Ba2CuAl (R3m)

This crystal was derived from Ba2CuZn (R3m) by replacing Zn by Al.

Method
The geometry is from r2SCAN (500 eV cutoff) under symmetry constraints. Values from PBEsol follow a separate relaxation.

Computing times, on virtual CPUs of a shared AMD EPYC server
Method | k-points | One run
r2SCAN | 9×9×9 | 79 s on 1 CPU
PBEsol | 9×9×9 | 43 s on 1 CPU
r2SCAN+SOC | 9×9×9 | 1.9 min on 2 CPUs
HSE06 | 7×7×7 | 62 s on 6 CPUs
One run is the wall time to compute the 4-atom cell from scratch, at fixed geometry with those k-points, plus any analysis of its bands, orbitals and charges, which differs between methods.

The plasma energy is the unscreened one, from the bands' slopes on the Fermi surface, which was sampled on a fine grid of its own, and not on the k-mesh. It is not the plasmon's energy, which is shifted by transitions between bands. Among metals that have been measured, Drude fits to optical data mostly come within 10% of such values for simple and noble metals. They are up to about 40% lower for transition metals and their compounds, and lower still for strongly correlated ones. The mean over directions is a root mean square, and can be far from the value in any one direction: here the values in the basal plane and along c differ by a factor of up to 2.1. The resistivity is only the part that phonons cause in a perfect, ordered crystal, by the Boltzmann equation with harmonic phonons and no thermal expansion. In tests, half of 74 compounds measured 1.1 to 2 times r2SCAN's value, or 1.2 to 2.1 times PBEsol's, in part from their defects. A quarter measured more, carbides often several times as much, and a few about a third less than was computed. The mean over directions is the inverse of the mean conductivity, and is near a polycrystal's value.

Structure
The crystal is trigonal, R3m (No. 160, hexagonal axes), with a = 4.540 Å, c = 26.929 Å. Its sites are Cu 3a (0, 0, 0.4184); Al 3a (0, 0, 0.7518); Ba 3a (0, 0, 0.0033), 3a (0, 0, 0.1668).

Properties
Method | Formation energy (eV/atom) | Volume per atom (Å³) | Resistivity from phonons at 300 K (mean over directions), in μΩ cm | Drude plasma energy (mean over directions), in eV
r2SCAN | −0.119 | 40.06 | n/a | 2.08
PBEsol | −0.095 | 37.28 | 68.6 | 2.27

It has no band gap in r2SCAN. It has none in HSE06 either.

Stability
At 0 K, r2SCAN finds no imaginary vibration in a supercell of 256 atoms, though the machine-learned potential PET-OMat-S finds almost no stiffness against one strain.